Relaxed structures: YbPt2

In YbPt2, every Pt atom was replaced by Cu, Pd, Ag or Au. Each began in the structure of YbPt2, and the atoms and the lattice relaxed within its symmetry.

YbPt2 (Fd-3m), relaxed in r2SCAN (VASP):
{"group": "Fd-3m", "origin": 2, "cell": {"a": 7.576}, "sites": [["Pt", "16d", 0, 0, 0.5], ["Yb", "8a", 0.125, 0.125, 0.125]]}

YbPt2 (Fd-3m), relaxed in PBEsol (VASP):
{"group": "Fd-3m", "origin": 2, "cell": {"a": 7.52}, "sites": [["Pt", "16d", 0, 0, 0.5], ["Yb", "8a", 0.125, 0.125, 0.125]]}

YbPt2 (Fd-3m), relaxed in r2SCAN-L (VASP):
{"group": "Fd-3m", "origin": 2, "cell": {"a": 7.633}, "sites": [["Pt", "16d", 0, 0, 0.5], ["Yb", "8a", 0.125, 0.125, 0.125]]}

YbCu2 (Fd-3m), relaxed in r2SCAN (VASP):
{"group": "Fd-3m", "origin": 2, "cell": {"a": 7.25}, "sites": [["Cu", "16d", 0, 0, 0.5], ["Yb", "8a", 0.125, 0.125, 0.125]]}

YbCu2 (Fd-3m), relaxed in PBEsol (VASP):
{"group": "Fd-3m", "origin": 2, "cell": {"a": 7.184}, "sites": [["Cu", "16d", 0, 0, 0.5], ["Yb", "8a", 0.125, 0.125, 0.125]]}

YbCu2 (Fd-3m), relaxed in r2SCAN-L (VASP):
{"group": "Fd-3m", "origin": 2, "cell": {"a": 7.31}, "sites": [["Cu", "16d", 0, 0, 0.5], ["Yb", "8a", 0.125, 0.125, 0.125]]}

YbPd2 (Fd-3m), unstable to distortion according to a learned potential, relaxed in PBEsol (VASP):
{"group": "Fd-3m", "origin": 2, "cell": {"a": 7.498}, "sites": [["Pd", "16d", 0, 0, 0.5], ["Yb", "8a", 0.125, 0.125, 0.125]]}

YbAg2 (Fd-3m), relaxed in PBEsol (VASP):
{"group": "Fd-3m", "origin": 2, "cell": {"a": 7.871}, "sites": [["Ag", "16d", 0, 0, 0.5], ["Yb", "8a", 0.125, 0.125, 0.125]]}

YbAg2 (Fd-3m), relaxed in r2SCAN-L (VASP):
{"group": "Fd-3m", "origin": 2, "cell": {"a": 8.038}, "sites": [["Ag", "16d", 0, 0, 0.5], ["Yb", "8a", 0.125, 0.125, 0.125]]}

YbAu2 (Fd-3m), unstable to distortion according to a learned potential, relaxed in r2SCAN (VASP):
{"group": "Fd-3m", "origin": 2, "cell": {"a": 7.88}, "sites": [["Au", "16d", 0, 0, 0.5], ["Yb", "8a", 0.125, 0.125, 0.125]]}

YbAu2 (Fd-3m), unstable to distortion according to a learned potential, relaxed in PBEsol (VASP):
{"group": "Fd-3m", "origin": 2, "cell": {"a": 7.798}, "sites": [["Au", "16d", 0, 0, 0.5], ["Yb", "8a", 0.125, 0.125, 0.125]]}

YbAu2 (Fd-3m), unstable to distortion according to a learned potential, relaxed in r2SCAN-L (VASP):
{"group": "Fd-3m", "origin": 2, "cell": {"a": 7.96}, "sites": [["Au", "16d", 0, 0, 0.5], ["Yb", "8a", 0.125, 0.125, 0.125]]}

YbCu2 (Fd-3m), held on the lattice of YbPt2, spin-polarized, relaxed in r2SCAN (VASP):
{"group": "Fd-3m", "origin": 2, "cell": {"a": 7.576}, "sites": [["Cu", "16d", 0, 0, 0.5], ["Yb", "8a", 0.125, 0.125, 0.125]]}

YbCu2 (Fd-3m), held on the lattice of YbPt2, spin-polarized, relaxed in PBEsol (VASP):
{"group": "Fd-3m", "origin": 2, "cell": {"a": 7.52}, "sites": [["Cu", "16d", 0, 0, 0.5], ["Yb", "8a", 0.125, 0.125, 0.125]]}

YbCu2 (Fd-3m), held on the lattice of YbPt2, spin-polarized, relaxed in r2SCAN-L (VASP):
{"group": "Fd-3m", "origin": 2, "cell": {"a": 7.633}, "sites": [["Cu", "16d", 0, 0, 0.5], ["Yb", "8a", 0.125, 0.125, 0.125]]}
